Relaxed structures: Mg2Cu3P

In Mg2Cu3P, one P atom in 6 was replaced by C or As. All runs used one cell of 36 atoms, in which the atoms and the lattice relaxed.

C substituting for P in Mg2Cu3P (P63/mmc), 1 in 6, relaxed in r2SCAN:
{"group": "R-3", "cell": {"a": 8.579, "c": 22.969}, "sites": [["C", "3a", 0, 0, 0], ["Cu", "18f", 0.0002, 0.8354, 0.9239], ["Cu", "18f", 0.0013, 0.8307, 0.5833], ["Cu", "18f", 0.0014, 0.1704, 0.751], ["Mg", "18f", 0, 0.6678, 0.021], ["Mg", "18f", 0.0001, 0.6652, 0.4793], ["P", "3b", 0, 0, 0.5], ["P", "6c", 0, 0, 0.1648], ["P", "6c", 0, 0, 0.333]]}

C substituting for P in Mg2Cu3P (P63/mmc), 1 in 6, relaxed in PBEsol:
{"group": "R-3", "cell": {"a": 8.555, "c": 22.856}, "sites": [["C", "3a", 0, 0, 0], ["Cu", "18f", 0.0002, 0.8357, 0.9242], ["Cu", "18f", 0.0014, 0.8309, 0.5833], ["Cu", "18f", 0.0015, 0.1703, 0.7511], ["Mg", "18f", 0.0001, 0.6674, 0.021], ["Mg", "18f", 0.0003, 0.6653, 0.4794], ["P", "3b", 0, 0, 0.5], ["P", "6c", 0, 0, 0.1645], ["P", "6c", 0, 0, 0.3329]]}

As substituting for P in Mg2Cu3P (P63/mmc), 1 in 6, relaxed in r2SCAN:
{"group": "R-3", "cell": {"a": 8.639, "c": 23.338}, "sites": [["As", "3a", 0, 0, 0], ["Cu", "18f", 0, 0.1714, 0.9135], ["Cu", "18f", 0.0009, 0.1693, 0.2504], ["Cu", "18f", 0.001, 0.8316, 0.4167], ["Mg", "18f", 0, 0.6653, 0.9788], ["Mg", "18f", 0.0003, 0.6675, 0.5213], ["P", "3b", 0, 0, 0.5], ["P", "6c", 0, 0, 0.1673], ["P", "6c", 0, 0, 0.3336]]}

As substituting for P in Mg2Cu3P (P63/mmc), 1 in 6, relaxed in PBEsol:
{"group": "R-3", "cell": {"a": 8.615, "c": 23.231}, "sites": [["As", "3a", 0, 0, 0], ["Cu", "18f", 0, 0.8289, 0.9135], ["Cu", "18f", 0.0009, 0.8317, 0.2503], ["Cu", "18f", 0.0009, 0.1691, 0.4167], ["Mg", "18f", 0.0001, 0.3348, 0.9789], ["Mg", "18f", 0.0004, 0.3328, 0.5213], ["P", "3b", 0, 0, 0.5], ["P", "6c", 0, 0, 0.1674], ["P", "6c", 0, 0, 0.3336]]}
